Relaxed structures: SrPbTi2O6

In SrPbTi2O6, every Sr atom was replaced by Ca or Ba. Each began in the structure of SrPbTi2O6, and the atoms and the lattice relaxed within its symmetry.

CaPbTi2O6 (P4/mmm), unstable to distortion according to a learned potential, relaxed in PBEsol (GPAW):
{"group": "P4/mmm", "cell": {"a": 5.499, "c": 3.885}, "sites": [["Ca", "1c", 0.5, 0.5, 0], ["O", "2f", 0, 0.5, 0], ["O", "4k", 0.2553, 0.2553, 0.5], ["Pb", "1a", 0, 0, 0], ["Ti", "2e", 0, 0.5, 0.5]]}

BaPbTi2O6 (P4/mmm), unstable to distortion according to a learned potential, relaxed in PBEsol (GPAW):
{"group": "P4/mmm", "cell": {"a": 5.59, "c": 3.953}, "sites": [["Ba", "1c", 0.5, 0.5, 0], ["O", "2f", 0, 0.5, 0], ["O", "4k", 0.2487, 0.2487, 0.5], ["Pb", "1a", 0, 0, 0], ["Ti", "2e", 0, 0.5, 0.5]]}

BaPbTi2O6 (P4/mmm), held on the lattice of SrPbTi2O6, relaxed in PBEsol (GPAW):
{"group": "P4/mmm", "cell": {"a": 5.53, "c": 3.914}, "sites": [["Ba", "1c", 0.5, 0.5, 0], ["O", "2f", 0, 0.5, 0], ["O", "4k", 0.2485, 0.2485, 0.5], ["Pb", "1a", 0, 0, 0], ["Ti", "2e", 0, 0.5, 0.5]]}
